Crystal record: AlIn5WO12 (P1)

AlIn5WO12 was built from In6WO12 (R-3) by replacing 16.7% of the In by Al in an ordered pattern.

Method
PBE: plane-wave DFT (VASP), gave the structure
HSE06@PBE: hybrid DFT (GPAW), at the PBE geometry
MACE-MPA-0: machine-learned potential, relaxed for itself

Computing times, on virtual CPUs of a shared server
Method | k-points | One run
PBE (VASP) | 4×4×4 | not given
HSE06@PBE (GPAW) | 2×2×2 | 3.4 min on 6 CPUs
MACE-MPA-0 | n/a | 1 s on 1 CPU
One run is the wall time to compute the 19-atom cell from scratch, at fixed geometry with those k-points, plus any analysis of its bands, orbitals and charges, which differs between methods.

Spin-orbit coupling is left out of the properties listed below, though the crystal holds W.

Properties
Property | Method and value
Band gap (eV) | PBE gives 2.07, HSE06@PBE gives 3.57
Formation energy (eV/atom) | PBE gives −1.840
Volume per atom (Å³) | PBE gives 12.32, MACE-MPA-0 gives 12.33
Bulk modulus (GPa) | MACE-MPA-0 gives 156

In PBE the gap is indirect; the valence edge is mainly O p; the conduction edge is mainly In s and O s.

Stability
At 0 K, MACE-MPA-0 finds no imaginary vibration at the zone centre. Its PBE energy of mixing from In6WO12 and Al6WO12 in the R-3 structure is +15 meV/atom.

Structure
The crystal is triclinic (P1). Its primitive cell in fractional coordinates:
a, b, c = 6.065, 6.36, 6.37 Å; α, β, γ = 100.55°, 100.3°, 97.85°
O 0.3739 0.5684 0.8041
O 0.5765 0.8298 0.4121
O 0.8609 0.3913 0.6021
O 0.5937 0.4136 0.1782
O 0.391 0.1904 0.5895
O 0.1787 0.5675 0.4098
O 0.9799 0.1167 0.3081
O 0.6954 0.0357 0.8964
O 0.9101 0.7056 0.0591
O 0.0344 0.8822 0.7095
O 0.3107 0.9577 0.0938
O 0.1045 0.2881 0.9775
Al 0.1531 0.3446 0.5589
In 0.3044 0.6126 0.1276
In 0.6102 0.1454 0.335
In 0.8559 0.6716 0.3959
In 0.6781 0.4033 0.8605
In 0.3848 0.863 0.6783
W 0.0037 0.0127 0.0036